Relaxed structures: TiS2

In TiS2, one Ti atom in 9 was replaced by Cd or Au. All runs used one cell of 27 atoms, in which the atoms and the lattice relaxed.

TiS2 (P-3m1), relaxed in rVV10 (VASP):
{"group": "P-3m1", "cell": {"a": 3.437, "c": 5.707}, "sites": [["S", "2d", "1/3", "2/3", 0.7502], ["Ti", "1a", 0, 0, 0]]}

TiS2 (P-3m1), relaxed in HSE06+D3(BJ) (our DFT code):
{"group": "P-3m1", "cell": {"a": 3.359, "c": 5.533}, "sites": [["S", "2d", "1/3", "2/3", 0.7467], ["Ti", "1a", 0, 0, 0]]}

Cd substituting for Ti in TiS2 (P-3m1), 1 in 9, relaxed in r2SCAN+D3(BJ) (our DFT code):
{"group": "R-3m", "cell": {"a": 10.324, "c": 16.764}, "sites": [["Cd", "3a", 0, 0, 0], ["S", "18h", 0.0915, 0.5458, 0.5797], ["S", "18h", 0.1098, 0.2196, 0.2514], ["S", "18h", 0.1101, 0.5551, 0.2494], ["Ti", "6c", 0, 0, 0.3352], ["Ti", "18f", 0, 0.3335, 0]]}

Cd substituting for Ti in TiS2 (P-3m1), 1 in 9, relaxed in rVV10 (VASP):
{"group": "R-3m", "cell": {"a": 10.447, "c": 16.853}, "sites": [["Cd", "3a", 0, 0, 0], ["S", "18h", 0.0901, 0.545, 0.5788], ["S", "18h", 0.1098, 0.2195, 0.2508], ["S", "18h", 0.1101, 0.555, 0.2487], ["Ti", "6c", 0, 0, 0.3354], ["Ti", "18f", 0, 0.3337, 0]]}

Cd substituting for Ti in TiS2 (P-3m1), 1 in 9, relaxed in LDA (our DFT code):
{"group": "R-3m", "cell": {"a": 10.071, "c": 16.097}, "sites": [["Cd", "3a", 0, 0, 0], ["S", "18h", 0.091, 0.5455, 0.5744], ["S", "18h", 0.1095, 0.5548, 0.2453], ["S", "18h", 0.1097, 0.2194, 0.2471], ["Ti", "6c", 0, 0, 0.3355], ["Ti", "18f", 0, 0.3346, 0]]}

Cd substituting for Ti in TiS2 (P-3m1), 1 in 9, relaxed in HSE06+D3(BJ) (our DFT code):
{"group": "R-3m", "cell": {"a": 10.155, "c": 16.176}, "sites": [["Cd", "3a", 0, 0, 0], ["S", "18h", 0.0912, 0.5456, 0.575], ["S", "18h", 0.1091, 0.5546, 0.2463], ["S", "18h", 0.1099, 0.2198, 0.2489], ["Ti", "6c", 0, 0, 0.3358], ["Ti", "18f", 0, 0.3335, 0]]}

Au substituting for Ti in TiS2 (P-3m1), 1 in 9, relaxed in r2SCAN+D3(BJ) (our DFT code):
{"group": "R-3m", "cell": {"a": 10.256, "c": 17.025}, "sites": [["Au", "3a", 0, 0, 0], ["S", "18h", 0.1048, 0.5524, 0.5836], ["S", "18h", 0.1098, 0.2197, 0.2511], ["S", "18h", 0.1104, 0.5552, 0.2504], ["Ti", "6c", 0, 0, 0.3367], ["Ti", "18f", 0, 0.3372, 0]]}

Au substituting for Ti in TiS2 (P-3m1), 1 in 9, relaxed in rVV10 (VASP):
{"group": "R-3m", "cell": {"a": 10.377, "c": 16.996}, "sites": [["Au", "3a", 0, 0, 0], ["S", "18h", 0.1017, 0.5509, 0.5814], ["S", "18h", 0.1096, 0.2193, 0.2503], ["S", "18h", 0.1099, 0.555, 0.2491], ["Ti", "6c", 0, 0, 0.3373], ["Ti", "18f", 0, 0.337, 0]]}

Au substituting for Ti in TiS2 (P-3m1), 1 in 9, relaxed in LDA (our DFT code):
{"group": "R-3m", "cell": {"a": 10.001, "c": 16.093}, "sites": [["Au", "3a", 0, 0, 0], ["S", "18h", 0.1005, 0.5503, 0.5749], ["S", "18h", 0.1086, 0.5543, 0.2448], ["S", "18h", 0.1097, 0.2195, 0.2467], ["Ti", "6c", 0, 0, 0.3359], ["Ti", "18f", 0, 0.3351, 0]]}
